Relaxed structures: In5Al2GaTe8

In In5Al2GaTe8, every Te atom was replaced by S or Se. Each began in the structure of In5Al2GaTe8, and the atoms and the lattice relaxed within its symmetry.

In5Al2GaS8 (C2), relaxed in PBEsol (Quantum ESPRESSO):
{"group": "C2", "cell": {"a": 10.947, "b": 6.078, "c": 10.924, "beta": 90.03}, "sites": [["Al", "4c", 0.2498, 0.2554, 0.2447], ["Ga", "2a", 0, 0.4652, 0], ["In", "2a", 0, 0.9561, 0], ["In", "2b", 0, 0.0056, 0.5], ["In", "2b", 0, 0.5063, 0.5], ["In", "4c", 0.2494, 0.2557, 0.7547], ["S", "4c", 0.0846, 0.5303, 0.7567], ["S", "4c", 0.0846, 0.0297, 0.2487], ["S", "4c", 0.245, 0.4816, 0.0795], ["S", "4c", 0.2492, 0.9808, 0.5895]]}

In5Al2GaSe8 (C2), relaxed in PBEsol (Quantum ESPRESSO):
{"group": "C2", "cell": {"a": 11.248, "b": 6.386, "c": 11.29, "beta": 90.1}, "sites": [["Al", "4c", 0.2494, 0.2525, 0.242], ["Ga", "2a", 0, 0.4036, 0], ["In", "2a", 0, 0.8703, 0], ["In", "2b", 0, 0.0946, 0.5], ["In", "2b", 0, 0.6, 0.5], ["In", "4c", 0.2499, 0.7528, 0.2491], ["Se", "4c", 0.0778, 0.0249, 0.2432], ["Se", "4c", 0.079, 0.5243, 0.7558], ["Se", "4c", 0.2486, 0.475, 0.4165], ["Se", "4c", 0.2487, 0.4863, 0.0747]]}

In5Al2GaSe8 (C2), held on the lattice of In5Al2GaTe8, relaxed in r2SCAN (VASP):
{"group": "C2", "cell": {"a": 12.088, "b": 7.032, "c": 12.126, "beta": 90.02}, "sites": [["Al", "4c", 0.2464, 0.7505, 0.7564], ["Ga", "2a", 0, 0.55, 0], ["In", "2a", 0, 0.1224, 0], ["In", "2b", 0, 0.3925, 0.5], ["In", "2b", 0, 0.9292, 0.5], ["In", "4c", 0.249, 0.2504, 0.7547], ["Se", "4c", 0.0938, 0.9814, 0.7634], ["Se", "4c", 0.0995, 0.4773, 0.2514], ["Se", "4c", 0.2396, 0.5225, 0.602], ["Se", "4c", 0.2462, 0.0208, 0.0922]]}

In5Al2GaSe8 (C2), held on the lattice of In5Al2GaTe8, relaxed in PBEsol (Quantum ESPRESSO):
{"group": "C2", "cell": {"a": 11.713, "b": 6.879, "c": 11.735, "beta": 90.08}, "sites": [["Al", "4c", 0.247, 0.2495, 0.2431], ["Ga", "2a", 0, 0.436, 0], ["In", "2a", 0, 0.8677, 0], ["In", "2b", 0, 0.0851, 0.5], ["In", "2b", 0, 0.6169, 0.5], ["In", "4c", 0.2496, 0.7496, 0.2458], ["Se", "4c", 0.0877, 0.018, 0.2382], ["Se", "4c", 0.0921, 0.5219, 0.7507], ["Se", "4c", 0.2419, 0.4776, 0.4048], ["Se", "4c", 0.2477, 0.9805, 0.9148]]}
